Relaxed structures: Fe3Al2Si3

In Fe3Al2Si3, one Si atom in 12 (6-fold site) was replaced by C or Br. All runs used one cell of 32 atoms, in which the atoms and the lattice relaxed.

C substituting for Si (6-fold site) in Fe3Al2Si3 (P-1), 1 in 12, relaxed in r2SCAN (doubtful: the result may have an error that comes from the set-up or the analysis):
32
Lattice="-3.4016 -6.1839 0.0501 2.507 -1.9248 6.7423 -5.7327 6.1161 -0.0153" pbc="T T T"
Fe -3.274 -4.332 0.444
Al -6.987 -2.15 0.43
Al -2.417 -2.135 0.368
Fe -4.464 1.816 0.363
Si -5.669 -0.112 0.751
Si -1.096 -0.094 0.759
Fe -8.003 -0.309 1.614
Fe -3.452 -0.309 1.569
Al -5.716 3.377 1.832
Al -4.497 -2.761 1.868
Si -3.317 1.843 2.341
Si -2.235 -4.298 2.542
Fe -5.599 0.94 2.821
Fe -1.058 0.967 2.758
Si -6.767 -1.218 3.162
Si -2.176 -1.142 3.155
Si -4.484 -0.872 3.604
Si 0.097 -0.748 3.608
Fe -5.705 -2.964 3.956
Fe -1.038 -2.919 4.009
Si -4.519 2.311 4.397
C -2.816 -3.684 4.489
Al -0.994 -5.422 4.939
Al -2.057 0.845 4.903
Fe -3.196 -1.859 5.115
Fe 1.335 -1.645 5.184
Si -5.552 -1.939 6.007
Si -0.95 -1.858 6.016
Fe -2.195 -3.815 6.309
Al -4.221 0.109 6.342
Fe -3.358 2.334 6.35
Al 0.348 0.162 6.427

C substituting for Si (6-fold site) in Fe3Al2Si3 (P-1), 1 in 12, relaxed in PBEsol (doubtful: the result may have an error that comes from the set-up or the analysis):
32
Lattice="-3.3934 -6.1755 0.0481 2.5053 -1.9225 6.7374 -5.7301 6.114 -0.0133" pbc="T T T"
Fe -3.267 -4.329 0.439
Al -6.977 -2.138 0.41
Al -2.413 -2.131 0.364
Fe -4.455 1.815 0.362
Si -5.663 -0.105 0.763
Si -1.095 -0.09 0.772
Fe -7.992 -0.305 1.611
Fe -3.45 -0.304 1.565
Al -5.696 3.386 1.842
Al -4.478 -2.748 1.876
Si -3.302 1.84 2.339
Si -2.223 -4.295 2.528
Fe -5.595 0.953 2.821
Fe -1.046 0.978 2.763
Si -6.759 -1.238 3.147
Si -2.172 -1.155 3.143
Si -4.479 -0.843 3.614
Si 0.097 -0.728 3.621
Fe -5.681 -2.963 3.954
Fe -1.052 -2.928 4.003
Si -4.521 2.314 4.396
C -2.84 -3.67 4.498
Al -0.998 -5.421 4.924
Al -2.051 0.847 4.895
Fe -3.201 -1.861 5.114
Fe 1.333 -1.65 5.182
Si -5.546 -1.929 5.993
Si -0.952 -1.856 6
Fe -2.194 -3.805 6.303
Al -4.213 0.113 6.348
Fe -3.359 2.337 6.349
Al 0.348 0.166 6.417

Br substituting for Si (6-fold site) in Fe3Al2Si3 (P-1), 1 in 12, spin-polarized, relaxed in r2SCAN (doubtful):
32
Lattice="-3.4869 -6.2122 0.0338 2.5266 -1.8917 6.8367 -5.8469 6.1283 0.0436" pbc="T T T"
Fe -3.32 -4.325 0.442
Al -2.454 -2.11 0.352
Fe -4.545 1.819 0.415
Al -7.138 -2.188 0.518
Si -5.76 -0.129 0.825
Si -1.044 -0.131 0.752
Fe -3.531 -0.325 1.589
Fe -8.139 -0.301 1.661
Al -4.582 -2.719 1.892
Al -5.743 3.426 1.879
Si -2.047 -4.237 2.343
Si -3.405 1.817 2.417
Fe -1.178 0.926 2.731
Fe -5.69 0.964 2.875
Si -2.231 -1.172 3.202
Si -6.904 -1.121 3.291
Si 0.094 -0.812 3.577
Si -4.561 -0.825 3.656
Fe -5.876 -2.952 4.039
Fe -0.932 -2.879 3.973
Si -4.617 2.379 4.501
Br -3.673 -3.977 4.673
Al -0.98 -5.38 5.03
Al -2.308 0.732 5.003
Fe -3.272 -1.677 5.287
Fe 1.366 -1.567 5.256
Si -5.751 -1.87 6.135
Si -1.008 -1.833 6.053
Fe -2.251 -3.772 6.502
Fe -3.444 2.381 6.468
Al -4.339 0.141 6.567
Al 0.349 0.107 6.721

Br substituting for Si (6-fold site) in Fe3Al2Si3 (P-1), 1 in 12, spin-polarized, relaxed in PBEsol (doubtful: the result may have an error that comes from the set-up or the analysis):
32
Lattice="-3.4707 -6.2047 0.0434 2.5144 -1.8997 6.8166 -5.8054 6.1128 0.0271" pbc="T T T"
Fe -3.304 -4.327 0.447
Al -2.44 -2.112 0.356
Fe -4.51 1.809 0.403
Al -7.093 -2.192 0.514
Si -5.735 -0.125 0.824
Si -1.05 -0.116 0.766
Fe -3.506 -0.327 1.588
Fe -8.1 -0.312 1.66
Al -4.557 -2.731 1.895
Al -5.706 3.418 1.873
Si -2.057 -4.248 2.36
Si -3.369 1.805 2.396
Fe -1.162 0.924 2.741
Fe -5.653 0.963 2.867
Si -2.216 -1.208 3.166
Si -6.856 -1.177 3.256
Si 0.09 -0.779 3.608
Si -4.532 -0.815 3.661
Fe -5.808 -2.977 4.021
Fe -0.942 -2.883 3.971
Si -4.58 2.359 4.477
Br -3.656 -3.931 4.643
Al -0.988 -5.387 5.006
Al -2.276 0.703 4.968
Fe 1.372 -1.585 5.243
Fe -3.254 -1.699 5.267
Si -1.006 -1.853 6.034
Si -5.686 -1.892 6.107
Fe -3.411 2.363 6.439
Fe -2.245 -3.784 6.484
Al -4.305 0.131 6.521
Al 0.351 0.117 6.632
